Cu2NiO2 (P-3m1)

Cu2NiO2 was derived from Li2NiO2 (P-3m1) by replacing Li by Cu.

The geometry is from r2SCAN (our DFT code, 500 eV cutoff) under symmetry constraints. Values from the hybrid HSE06 (our DFT code) and PBEsol (our DFT code) follow a separate relaxation.

Computing times, on virtual CPUs of a shared AMD EPYC server
Method | k-points | One run
r2SCAN (our DFT code) | 13×13×7 | 68 s on 1 CPU
r2SCAN (VASP) | 13×13×7 | not given
PBEsol (our DFT code) | 13×13×7 | 44 s on 1 CPU
SCAN (GPAW) | 13×13×7 | not given
HSE06 (our DFT code) | 12×12×7 | 65 s on 8 CPUs
HSE06 (VASP) | 7×7×4 | not given
RPA@r2SCAN (VASP) | n/a | not given
PBEsol+DMFT (w2dynamics) | 20×20×8 | not given
One run is the wall time to compute the 5-atom cell from scratch, at fixed geometry with those k-points, plus any analysis of its bands, orbitals and charges, which differs between methods. The RPA's time for a cell covers about twenty starts of its program, on the primitive cell and several k-meshes, which count as one run. DMFT's k-points and times are for primitive cells, which can have fewer atoms, and one run covers its bands and all the iterations of its loop.

The cell's proportions changed by 64% as it relaxed. A machine-learned potential finds that this structure, once disturbed, distorts and gains at least 38 meV per atom. r2SCAN tends to overstate a metal's moments. HSE06 tends to make a metal's bands too wide and its moments too large, so a GGA is often nearer to measurement. The density of states is a broadened average over interpolated bands, and can be 20% or more from the value at the Fermi level itself. Bulk Cu2NiO2 was computed with parallel spins. At its relaxed geometry under PBEsol, the lower of two antiparallel starts ends within 15 meV per magnetic atom, so the true order is left open. That test may not hold for r2SCAN, which finds much larger moments.

data_Cu2NiO2
_symmetry_space_group_name_H-M 'P-3m1'
_symmetry_Int_Tables_number 164
_cell_length_a 2.842
_cell_length_b 2.842
_cell_length_c 6.987
_cell_angle_alpha 90
_cell_angle_beta 90
_cell_angle_gamma 120
loop_
_atom_site_label
_atom_site_fract_x
_atom_site_fract_y
_atom_site_fract_z
Cu1 0.3333 0.6667 0.365
O1 0.6667 0.3333 0.1655
Ni1 0 0 0

At 0 K, r2SCAN finds no imaginary vibration at the zone centre, though PBEsol finds it unstable against strain. The RPA's numerical error is about 5 meV per atom in a crystal with a clear gap and 15 in one without (40 in a magnetic metal), or at times three times that, so it doesn't resolve smaller differences. Its formation energies count from magnetic elements whose own energies can be 0.1 to 0.2 eV per atom off. In RPA@r2SCAN (VASP), at the r2SCAN geometry, this crystal's formation energy from the elements is −0.546 eV/atom.

Property | Method and value
Formation energy (eV/atom) | r2SCAN gives −0.594, HSE06 gives −0.601, PBEsol gives −0.403
Spin moment per atom (μB) | r2SCAN gives 0.29, HSE06 gives 0.36, PBEsol gives 0.17
Volume per atom (Å³) | r2SCAN gives 9.78, HSE06 gives 10.08, PBEsol gives 9.61
Density of states at E_F (states/eV per atom) | r2SCAN gives 0.44, HSE06 gives 0.27, PBEsol gives 0.47

It has no band gap in r2SCAN, and the states at the Fermi level are mainly O p, Cu d and Ni d. It has none in HSE06 either. The force field rigid-ion Morse has no result, as it relaxes the crystal to another structure. Dynamical mean-field theory (PBEsol+DMFT in w2dynamics; U = 8.9 eV and J = 0.93 eV on Ni d; a static U of 8 eV on O p) describes the paramagnet at 600 K. Such results depend on U and J, and some true Mott insulators stay metals. The paramagnet is a metal whose quasiparticles are damped, so its mass enhancement is rough. It has a mass enhancement of 1.4 and unscreened d moments of up to 1.7 μB.